KReF6 (Fm-3m)

This crystal was modelled from NaReF6 (Fm-3m; itself a constructed crystal) by replacing Na by K.

The geometry is from PBEsol (VASP, 520 eV cutoff) under symmetry constraints. Values from the machine-learned potential SevenNet-0 and SCAN+rVV10 (VASP) follow a separate relaxation.

Computing times, on virtual CPUs of a shared Intel Xeon server
Method | k-points | One run
PBEsol (VASP) | 8×8×8 | 2.3 min on 4 CPUs
r2SCAN (VASP) | 8×8×8 | 3.2 min on 16 CPUs
SCAN+rVV10 (VASP) | 8×8×8 | 4.2 min on 16 CPUs
SevenNet-0 | n/a | under 1 s on 1 CPU
One run is the wall time to compute the 8-atom cell from scratch, at fixed geometry with those k-points, plus any analysis of its bands, orbitals and charges, which differs between methods.

PBEsol often misses the gap of magnetic compounds like this one. SCAN+rVV10 is the meta-GGA SCAN with nonlocal correlation for dispersion forces. The density of states is a broadened average over interpolated bands, and can be 20% or more from the value at the Fermi level itself. The spins were started parallel, and another order may lie lower. A review of the runs doubts the density of states, as the average over energy may be far from the value at the Fermi level itself, and can even change the other way.

The crystal is cubic (Fm-3m). Its primitive cell in POSCAR format:
KReF6
1.0
0 4.5216 4.5216
4.5216 0 4.5216
4.5216 4.5216 0
F K Re
6 1 1
Direct
0.7105 0.2895 0.2895
0.2895 0.7105 0.7105
0.2895 0.7105 0.2895
0.7105 0.2895 0.7105
0.2895 0.2895 0.7105
0.7105 0.7105 0.2895
0 0 0
0.5 0.5 0.5

At 0 K, PBEsol in the program GPAW finds a vibration that is very soft or unstable.

Property | Method and value
Formation energy (eV/atom) | PBEsol gives −2.352, SevenNet-0 gives −2.378, SCAN+rVV10 gives −2.488
Spin moment per atom (μB) | PBEsol gives 0.25, SCAN+rVV10 gives 0.25
Volume per atom (Å³) | PBEsol gives 23.11, SevenNet-0 gives 23.56, SCAN+rVV10 gives 22.47
Bulk modulus (GPa) | PBEsol gives 16
Density of states at E_F (states/eV per atom) | PBEsol gives 1.02, SCAN+rVV10 gives 1.01
Shear modulus (GPa) | PBEsol gives 5

It has no band gap in PBEsol, and the states at the Fermi level are mainly Re d and F p. The hybrid HSE06 in the program VASP has no result, as it failed a test of convergence.

A sample of this composition has been made, with a cell that fits R-3 (quoted by Mazej et al., 2007).